Relaxed structures: Ba2FeTaO6

Hydrostatic pressure was applied to Ba2FeTaO6. The atoms and the lattice relaxed at each pressure.

Ba2FeTaO6 (P4/mmm), at 3 GPa, spin-polarized, relaxed in PBEsol (VASP):
{"group": "P4/mmm", "cell": {"a": 3.962, "c": 8.183}, "sites": [["Ba", "2h", 0.5, 0.5, 0.2732], ["Fe", "1b", 0, 0, 0.5], ["O", "2e", 0, 0.5, 0.5], ["O", "2f", 0, 0.5, 0], ["O", "2g", 0, 0, 0.2398], ["Ta", "1a", 0, 0, 0]]}

Ba2FeTaO6 (P4/mmm), at 6 GPa, spin-polarized, relaxed in PBEsol (VASP):
{"group": "P4/mmm", "cell": {"a": 3.947, "c": 8.078}, "sites": [["Ba", "2h", 0.5, 0.5, 0.2728], ["Fe", "1b", 0, 0, 0.5], ["O", "2e", 0, 0.5, 0.5], ["O", "2f", 0, 0.5, 0], ["O", "2g", 0, 0, 0.2422], ["Ta", "1a", 0, 0, 0]]}

Ba2FeTaO6 (P4/mmm), at 9 GPa, spin-polarized, relaxed in PBEsol (VASP):
{"group": "P4/mmm", "cell": {"a": 3.933, "c": 7.982}, "sites": [["Ba", "2h", 0.5, 0.5, 0.2726], ["Fe", "1b", 0, 0, 0.5], ["O", "2e", 0, 0.5, 0.5], ["O", "2f", 0, 0.5, 0], ["O", "2g", 0, 0, 0.2445], ["Ta", "1a", 0, 0, 0]]}

Ba2FeTaO6 (P4/mmm), at 12 GPa, spin-polarized, relaxed in PBEsol (VASP):
{"group": "P4/mmm", "cell": {"a": 3.92, "c": 7.893}, "sites": [["Ba", "2h", 0.5, 0.5, 0.2726], ["Fe", "1b", 0, 0, 0.5], ["O", "2e", 0, 0.5, 0.5], ["O", "2f", 0, 0.5, 0], ["O", "2g", 0, 0, 0.2465], ["Ta", "1a", 0, 0, 0]]}
